Relaxed structures: TlCuPSe3

In TlCuPSe3, one Tl atom in 8 was replaced by Mg or In. All runs used one cell of 48 atoms, in which the atoms and the lattice relaxed.

TlCuPSe3 (P21/c), relaxed in r2SCAN (our DFT code):
{"group": "P2_1/c", "cell": {"a": 7.57, "b": 9.332, "c": 11.429, "beta": 130.34}, "sites": [["Cu", "4e", 0.0816, 0.6629, 0.766], ["P", "4e", 0.0749, 0.1009, 0.0706], ["Se", "4e", 0.2302, 0.7216, 0.4931], ["Se", "4e", 0.2326, 0.2211, 0.9911], ["Se", "4e", 0.3237, 0.0251, 0.307], ["Tl", "4e", 0.2785, 0.5335, 0.2463]]}

TlCuPSe3 (P21/c), relaxed in PBEsol (our DFT code):
{"group": "P2_1/c", "cell": {"a": 7.378, "b": 9.24, "c": 11.185, "beta": 130.85}, "sites": [["Cu", "4e", 0.4189, 0.1567, 0.7287], ["P", "4e", 0.4248, 0.603, 0.4306], ["Se", "4e", 0.1652, 0.5274, 0.1851], ["Se", "4e", 0.254, 0.2236, 0.9956], ["Se", "4e", 0.2605, 0.7247, 0.5111], ["Tl", "4e", 0.2384, 0.0416, 0.2532]]}

TlCuPSe3 (P21/c), relaxed in r2SCAN+rVV10 (our DFT code):
{"group": "P2_1/c", "cell": {"a": 7.456, "b": 9.262, "c": 11.319, "beta": 130.87}, "sites": [["Cu", "4e", 0.4181, 0.1635, 0.7325], ["P", "4e", 0.4257, 0.6016, 0.4293], ["Se", "4e", 0.1709, 0.5253, 0.1887], ["Se", "4e", 0.2587, 0.2201, 0.0008], ["Se", "4e", 0.2628, 0.7244, 0.5064], ["Tl", "4e", 0.2308, 0.0302, 0.2575]]}

TlCuPSe3 (P21/c), relaxed in HSE06 (VASP) (doubtful: it relaxed to a cell whose proportions differ from the given one's by over 8%):
{"group": "P2_1/c", "cell": {"a": 8.195, "b": 8.883, "c": 11.857, "beta": 132.08}, "sites": [["Cu", "4e", 0.4039, 0.1711, 0.733], ["P", "4e", 0.4338, 0.6067, 0.4323], ["Se", "4e", 0.185, 0.5342, 0.1967], ["Se", "4e", 0.2774, 0.2222, 0.0062], ["Se", "4e", 0.2957, 0.7354, 0.5101], ["Tl", "4e", 0.1603, 0.0233, 0.2535]]}

In substituting for Tl in TlCuPSe3 (P21/c), 1 in 8, relaxed in r2SCAN (our DFT code):
48
Lattice="7.4251 0.0072 -8.6462 7.6046 0.0091 8.752 -7.5246 -9.4011 -0.0539" pbc="T T T"
Cu 1.296 -6.241 -6.658
In -0.155 -8.912 -6.568
Tl 3.906 -4.355 -6.56
P 7.415 -3.754 -4.904
Se 1.794 -6.746 -4.411
Se 1.729 -2.628 -4.395
Se 5.688 -6.776 -4.226
Se 5.62 -2.65 -4.225
P -0.008 -5.647 -3.73
Se 3.596 -0.23 -2.645
Se 11.124 -0.217 -2.582
Cu -2.387 -7.888 -2.333
Cu 5.159 -7.893 -2.258
Tl 7.689 -0.362 -2.25
Tl 3.54 -5.025 -2.132
Cu 6.079 -3.181 -1.977
Se 0.106 -4.943 -1.67
Se 7.631 -4.913 -1.611
P 3.698 -0.937 -0.585
P 11.23 -0.941 -0.526
Se -1.936 -7.345 -0.085
Se 5.631 -7.381 -0.003
Se -5.551 -7.309 0.002
Se 5.52 -2.078 -0.011
Se 13.05 -2.089 0.038
Se 2.011 -7.302 0.091
Se 1.89 -2.027 0.084
Se 9.428 -2.039 0.147
P -3.729 -8.456 0.592
P 3.817 -8.471 0.668
Se -0.116 -4.482 1.685
Se 7.386 -4.463 1.73
Cu 1.432 -6.217 2.057
Tl 3.929 -4.29 2.141
Tl -0.155 -9.047 2.187
Cu 2.202 -1.377 2.343
Cu 9.901 -1.515 2.394
Se -3.644 -9.156 2.652
Se 3.934 -9.191 2.719
P 7.504 -3.755 3.79
Se 1.882 -6.756 4.304
Se 1.817 -2.618 4.29
Se 5.781 -6.789 4.447
Se 5.715 -2.638 4.469
P 0.09 -5.642 4.98
Tl 7.778 -0.362 6.503
Tl 3.636 -5.016 6.561
Cu 6.173 -3.188 6.713

In substituting for Tl in TlCuPSe3 (P21/c), 1 in 8, relaxed in PBEsol (our DFT code):
48
Lattice="7.3062 0.0053 -8.4442 7.3811 0.0037 8.4602 -7.3487 -9.2782 -0.0071" pbc="T T T"
Cu 1.357 -6.099 -6.522
Tl 3.733 -4.242 -6.385
In -0.06 -8.741 -6.318
P 7.269 -3.684 -4.803
Se 1.849 -6.701 -4.317
Se 5.555 -6.714 -4.241
Se 1.75 -2.573 -4.187
Se 5.459 -2.575 -4.125
P 0.034 -5.596 -3.637
Se 3.505 -0.251 -2.657
Se 10.862 -0.242 -2.643
Cu -2.272 -7.843 -2.296
Cu 5.091 -7.842 -2.273
Tl 7.425 -0.419 -2.203
Tl 3.586 -5.038 -2.078
Cu 5.922 -3.191 -1.919
Se 0.141 -4.902 -1.559
Se 7.494 -4.874 -1.55
P 3.614 -0.95 -0.58
P 10.972 -0.957 -0.571
Se -5.453 -7.2 -0.057
Se -1.825 -7.21 -0.092
Se 5.557 -7.239 -0.058
Se 1.925 -7.198 -0.023
Se 5.437 -2.069 0.048
Se 9.159 -2.063 0.103
Se 12.791 -2.083 0.055
Se 1.796 -2.048 0.093
P -3.632 -8.325 0.587
P 3.735 -8.34 0.609
Se -0.147 -4.403 1.567
Se 7.19 -4.389 1.571
Cu 1.424 -6.085 1.942
Tl -0.062 -8.871 2.136
Tl 3.711 -4.161 2.062
Cu 9.628 -1.451 2.309
Cu 2.107 -1.313 2.305
Se -3.545 -9.021 2.664
Se 3.855 -9.048 2.68
P 7.305 -3.689 3.647
Se 1.879 -6.709 4.146
Se 5.606 -6.738 4.189
Se 1.783 -2.558 4.249
Se 5.502 -2.569 4.327
P 0.072 -5.591 4.821
Tl 7.464 -0.417 6.304
Tl 3.618 -5.037 6.367
Cu 5.961 -3.203 6.529

In substituting for Tl in TlCuPSe3 (P21/c), 1 in 8, relaxed in r2SCAN+rVV10 (our DFT code):
48
Lattice="7.3882 0.0061 -8.5397 7.4456 0.0059 8.5402 -7.4239 -9.3114 -0.0001" pbc="T T T"
Cu 1.331 -6.198 -6.556
Tl 3.881 -4.37 -6.485
In -0.167 -8.883 -6.418
P 7.367 -3.711 -4.869
Se 1.811 -6.722 -4.317
Se 1.785 -2.619 -4.272
Se 5.604 -6.698 -4.248
Se 5.575 -2.587 -4.21
P 0.016 -5.6 -3.66
Se 3.568 -0.234 -2.658
Se 10.994 -0.224 -2.652
Cu -2.332 -7.8 -2.286
Cu 5.114 -7.808 -2.271
Tl 7.596 -0.308 -2.286
Tl 3.524 -4.937 -2.078
Cu 6.016 -3.138 -1.971
Se 0.126 -4.897 -1.602
Se 7.549 -4.875 -1.6
P 3.668 -0.94 -0.598
P 11.102 -0.946 -0.598
Se -5.516 -7.258 -0.011
Se 1.934 -7.258 0.017
Se 5.555 -7.265 -0.023
Se -1.9 -7.237 -0.047
Se 1.865 -2.052 0.048
Se 5.496 -2.044 0.007
Se 12.931 -2.046 0.005
Se 9.309 -2.071 0.055
P -3.69 -8.367 0.61
P 3.748 -8.382 0.623
Se -0.131 -4.437 1.616
Se 7.279 -4.421 1.611
Cu 1.399 -6.174 1.995
Tl 3.845 -4.289 2.054
Tl -0.168 -9.019 2.187
Cu 9.765 -1.523 2.293
Cu 2.135 -1.362 2.297
Se -3.603 -9.07 2.667
Se 3.876 -9.098 2.675
P 7.395 -3.712 3.668
Se 1.836 -6.733 4.232
Se 1.809 -2.609 4.248
Se 5.639 -6.71 4.272
Se 5.612 -2.572 4.326
P 0.048 -5.598 4.885
Tl 7.632 -0.311 6.304
Tl 3.554 -4.933 6.464
Cu 6.054 -3.14 6.563
